Relaxed structures: Mo2S3Te

Sheets with different numbers of (001) layers were taken from layered Mo2S3Te, stacked as in the bulk. Indices refer to the conventional cell of the ordered crystal (P2/m). Each sheet stands free in vacuum, and its atoms and in-plane lattice relaxed.

A sheet of Mo2S3Te (P2/m), 1 layer, relaxed in HSE06+D3 (VASP):
6
Lattice="3.2237 0 0 0 5.547 0 0 0 16.5452" pbc="T T F"
Te 1.612 1.213 6.547
S 0 3.989 6.951
Mo 0 2.172 8.471
Mo 1.612 4.884 8.468
S 1.612 1.214 9.952
S 0 3.998 10.014

A sheet of Mo2S3Te (P2/m), 1 layer, relaxed in rVV10 (our DFT code):
6
Lattice="3.3058 0 0 0 5.6852 0 0 0 16.5452" pbc="T T F"
Te 1.653 1.244 6.506
S 0 4.088 6.929
Mo 0 2.228 8.476
Mo 1.653 5.003 8.471
S 1.653 1.243 9.975
S 0 4.098 10.046

A sheet of Mo2S3Te (P2/m), 1 layer, relaxed in r2SCAN+D3(BJ) (our DFT code):
6
Lattice="3.26 0 0 0 5.6126 0 0 0 16.5452" pbc="T T F"
Te 1.63 1.227 6.539
S 0 4.036 6.948
Mo 0 2.2 8.472
Mo 1.63 4.94 8.469
S 1.63 1.228 9.953
S 0 4.045 10.022

A sheet of Mo2S3Te (P2/m), 2 layers, relaxed in HSE06+D3 (VASP):
12
Lattice="3.2225 0 0 0 5.5446 0 0 0 23.0547" pbc="T T F"
Te 1.611 1.21 6.521
S 0 3.984 6.924
Mo 0 2.167 8.445
Mo 1.611 4.878 8.441
S 1.611 1.209 9.924
S 0 3.993 9.985
S 0 2.127 13.069
S 1.611 4.91 13.13
Mo 1.611 1.242 14.613
Mo 0 3.952 14.609
S 0 2.136 16.13
Te 1.611 4.91 16.534

A sheet of Mo2S3Te (P2/m), 2 layers, relaxed in rVV10 (our DFT code):
12
Lattice="3.3071 0 0 0 5.6874 0 0 0 23.0547" pbc="T T F"
Te 1.654 1.245 6.501
S 0 4.09 6.923
Mo 0 2.23 8.47
Mo 1.654 5.005 8.464
S 1.654 1.244 9.969
S 0 4.101 10.04
S 0 2.176 13.015
S 1.654 5.034 13.085
Mo 1.654 1.272 14.591
Mo 0 4.048 14.585
S 0 2.187 16.132
Te 1.654 5.032 16.553

A sheet of Mo2S3Te (P2/m), 2 layers, relaxed in r2SCAN+D3(BJ) (our DFT code):
12
Lattice="3.2589 0 0 0 5.6103 0 0 0 23.0547" pbc="T T F"
Te 1.629 1.226 6.553
S 0 4.033 6.96
Mo 0 2.197 8.485
Mo 1.629 4.936 8.48
S 1.629 1.225 9.965
S 0 4.043 10.032
S 0 2.149 13.023
S 1.629 4.967 13.09
Mo 1.629 1.256 14.575
Mo 0 3.995 14.57
S 0 2.159 16.095
Te 1.629 4.967 16.502

A sheet of Mo2S3Te (P2/m), 3 layers, relaxed in HSE06+D3 (VASP):
18
Lattice="3.222 0 0 0 5.5438 0 0 0 29.583" pbc="T T F"
Te 1.611 1.213 6.511
S 0 3.986 6.914
Mo 0 2.17 8.435
Mo 1.611 4.881 8.432
S 1.611 1.213 9.915
S 0 3.996 9.976
S 0 2.147 13.058
S 1.611 4.931 13.117
Mo 1.611 1.261 14.601
Mo 0 3.975 14.596
S 0 2.158 16.115
Te 1.611 4.927 16.524
Te 1.611 1.766 19.604
S 0 4.537 20.014
Mo 0 2.719 21.532
Mo 1.611 5.433 21.528
S 1.611 1.763 23.013
S 0 4.546 23.074

A sheet of Mo2S3Te (P2/m), 3 layers, relaxed in rVV10 (our DFT code):
18
Lattice="3.3078 0 0 0 5.6873 0 0 0 29.583" pbc="T T F"
Te 1.654 1.239 6.5
S 0 4.084 6.921
Mo 0 2.223 8.469
Mo 1.654 4.999 8.463
S 1.654 1.237 9.968
S 0 4.095 10.038
S 0 2.177 13.008
S 1.654 5.035 13.078
Mo 1.654 1.27 14.583
Mo 0 4.051 14.578
S 0 2.188 16.12
Te 1.654 5.029 16.555
Te 1.654 1.844 19.544
S 0 4.685 19.98
Mo 0 2.822 21.522
Mo 1.654 5.603 21.517
S 1.654 1.839 23.021
S 0 4.695 23.092

A sheet of Mo2S3Te (P2/m), 3 layers, relaxed in r2SCAN+D3(BJ) (our DFT code):
18
Lattice="3.2581 0 0 0 5.6081 0 0 0 29.583" pbc="T T F"
Te 1.629 1.223 6.569
S 0 4.029 6.977
Mo 0 2.194 8.502
Mo 1.629 4.932 8.497
S 1.629 1.222 9.982
S 0 4.039 10.049
S 0 2.154 13.037
S 1.629 4.972 13.103
Mo 1.629 1.26 14.588
Mo 0 4.002 14.583
S 0 2.165 16.104
Te 1.629 4.967 16.52
Te 1.629 1.808 19.541
S 0 4.611 19.959
Mo 0 2.773 21.48
Mo 1.629 5.516 21.476
S 1.629 1.804 22.961
S 0 4.62 23.029
